BiSb3S2Te4 (Cm)

This crystal was derived from BiSb3Se2Te4 (Cm; itself made from Sb2SeTe2 by substitution) by replacing Se by S.

How was it computed?
The geometry is from PBE+D3(BJ) (VASP, 450 eV cutoff) under symmetry constraints. Single-point runs followed with mBJ (VASP). Values from the machine-learned potential SevenNet-l3i5+D3(BJ) follow a separate relaxation.

Computing times, on virtual CPUs of a shared server
Method | k-points | One run
PBE+D3(BJ) (VASP) | 6×4×6 | not given
mBJ (VASP) | 6×4×6 | not given
HSE06@PBE (GPAW) | 4×2×4 | 4.1 min on 8 CPUs
SevenNet-l3i5+D3(BJ) | n/a | under 1 s on 1 CPU
One run is the wall time to compute the 10-atom cell from scratch, at fixed geometry with those k-points, plus any analysis of its bands, orbitals and charges, which differs between methods.

Spin-orbit coupling is left out of the properties listed below, though the crystal holds Bi and Te. The formation energy's elemental references include the S8 molecule.

What does the calculation predict?
Band gap (eV): PBE+D3(BJ) gives 0.08, mBJ gives 0.27
Formation energy (eV/atom): PBE+D3(BJ) gives −0.244, SevenNet-l3i5+D3(BJ) gives −0.258
Volume per atom (Å³): PBE+D3(BJ) gives 29.12, SevenNet-l3i5+D3(BJ) gives 28.90
Bulk modulus (GPa): SevenNet-l3i5+D3(BJ) gives 38

The PBE+D3(BJ) gap is so narrow that the bands may be crossed or inverted.

What is known of its stability?
At 0 K, SevenNet-l3i5+D3(BJ) finds no imaginary vibration in a supercell of 80 atoms.

Where are the atoms?
{"space_group": "Cm (No. 8)", "abc_angstrom": [19.505, 4.165, 7.224], "angles": [90, 97.03, 90], "sites": [["S", "2a", 0.251, 0, 0.7473], ["S", "2a", 0.7521, 0, 0.2536], ["Sb", "2a", 0.8352, 0, 0.9441], ["Sb", "2a", 0.6641, 0, 0.5565], ["Sb", "2a", 0.3362, 0, 0.4453], ["Te", "2a", 0.5712, 0, 0.8504], ["Te", "2a", 0.926, 0, 0.6424], ["Te", "2a", 0.0727, 0, 0.3651], ["Te", "2a", 0.4263, 0, 0.1406], ["Bi", "2a", 0.1651, 0, 0.0546]]}